Relaxed structures: ScTaC2

Biaxial strain was applied to ScTaC2 in the (11-20) plane. Positive strain is tensile. Indices refer to the conventional cell of the ordered crystal (P63/mmc). The atoms and the rest of the lattice relaxed, so that the only stress is the imposed one.

ScTaC2 (P63/mmc), -1% biaxial strain in the (11-20) plane, relaxed in PBE (VASP):
{"group": "Cmcm", "cell": {"a": 3.247, "b": 5.533, "c": 10.343}, "sites": [["C", "8f", 0, 0.3338, 0.1313], ["Sc", "4a", 0, 0, 0], ["Ta", "4c", 0, 0.3327, 0.75]]}

ScTaC2 (P63/mmc), -0.5% biaxial strain in the (11-20) plane, relaxed in PBE (VASP):
{"group": "Cmcm", "cell": {"a": 3.236, "b": 5.561, "c": 10.395}, "sites": [["C", "8f", 0, 0.3335, 0.1314], ["Sc", "4a", 0, 0, 0], ["Ta", "4c", 0, 0.333, 0.75]]}

ScTaC2 (P63/mmc), +0.5% biaxial strain in the (11-20) plane, relaxed in PBE (VASP):
{"group": "Cmcm", "cell": {"a": 3.217, "b": 5.616, "c": 10.5}, "sites": [["C", "8f", 0, 0.3332, 0.6317], ["Sc", "4a", 0, 0, 0], ["Ta", "4c", 0, 0.3335, 0.25]]}

ScTaC2 (P63/mmc), +1% biaxial strain in the (11-20) plane, relaxed in PBE (VASP):
{"group": "Cmcm", "cell": {"a": 3.208, "b": 5.644, "c": 10.552}, "sites": [["C", "8f", 0, 0.3331, 0.6319], ["Sc", "4a", 0, 0, 0], ["Ta", "4c", 0, 0.3336, 0.25]]}

ScTaC2 (P63/mmc), +1% biaxial strain in the (11-20) plane, other dimensions held, relaxed in PBE (VASP):
{"group": "Cmcm", "cell": {"a": 3.227, "b": 5.644, "c": 10.552}, "sites": [["C", "8f", 0, 0.3332, 0.6321], ["Sc", "4a", 0, 0, 0], ["Ta", "4c", 0, 0.3334, 0.25]]}
